CaCr2F8 (I422)

The starting structure is that of CaCu2F8 (I422), with Cu replaced by Cr.

Method
VASP relaxed the atoms and the lattice in PBE+U, with PBE PAW potentials (F, Ca_pv, Cr_pv), a 520 eV cutoff, Gaussian smearing of 0.05 eV, U = 3.7 eV on Cr d and 6×6×6 k-points along the computed cell's own vectors. r2SCAN was run once at that geometry, with no U, from the same starting spins. Its potential for Cr has the 3p shell in the core. The spins are collinear and spin–orbit coupling is left out, so no moment has an orbital part. An atom's moment is the part within a sphere round it, so the atoms' moments needn't add up to the cell's. In a test, such moments on V to Ni lay typically 0.2 to 0.4 μB from measured ordered moments. In a test, a search of spin orders like the one below ended with antiparallel spins for three in four known antiferromagnets, and with parallel ones for seven in eight ferromagnets.

Computing times, on virtual CPUs of a shared server
Method | k-points | Work | Runs | Total CPU time
PBE+U (VASP) | 6×6×6 | 1 cell of 11 atoms, relaxed | 5 | 77 min
r2SCAN (VASP) | 6×6×6 | 1 cell of 11 atoms, fixed geometry | 1 | 32 min
A total includes any relaxation, mostly from another method's geometry, and further runs for band edges, spin states, other properties or references, whose cells and meshes can differ.

A machine-learned potential finds that the relaxed structure, once disturbed, distorts and gains about 170 meV per atom or more. The PBE+U formation energy is against the pure elements, each relaxed by the same method but with no U on Cr. It includes the fitted corrections of Wang et al. (2021) that the Materials Project uses: −0.462 eV for each F and −1.999 eV for each Cr. In a test on known compounds, such values lay typically 0.05 eV per atom from measured enthalpies, and over 0.18 in one case of ten. It doesn't show whether the crystal is stable against other compounds.

Results
Property | Method and value
Net spin moment of the 11-atom cell | PBE+U gives 6.00 μB, r2SCAN gives 6.00 μB
Formation energy | PBE+U gives −3.153 eV/atom
Volume | PBE+U gives 13.04 Å³ per atom

In PBE+U the state given has parallel spins, and a gap at the computed k-points. Its spins started with sizes of 4 μB on Cr. The crystal was first relaxed from a start with parallel spins, and two other patterns of signs were then tried at that geometry. The first state is the one given. The nearest other had antiparallel spins that cancel, and lay within 1 meV per atom of Cr of it, above or below. So small a difference leaves the true order open. The relaxation kept the symmetry of the atoms and their starting spins. Any distortions of under 0.02 Å were then averaged out.

Structure
The crystal is tetragonal, I422 (No. 97), with a = 5.130 Å, c = 10.898 Å. These and the sites are of the conventional cell, and the computed one has 11 atoms.

Element | Site | Position | Spin moment in PBE+U (μB) | Spin moment in r2SCAN (μB)
F | 16k | 0.2887, 0.2029, 0.1389 | −0.01 | 0.00
Ca | 2a | 0, 0, 0 | 0.01 | 0.01
Cr | 4d | 0, 1/2, 1/4 | 2.96 | 2.91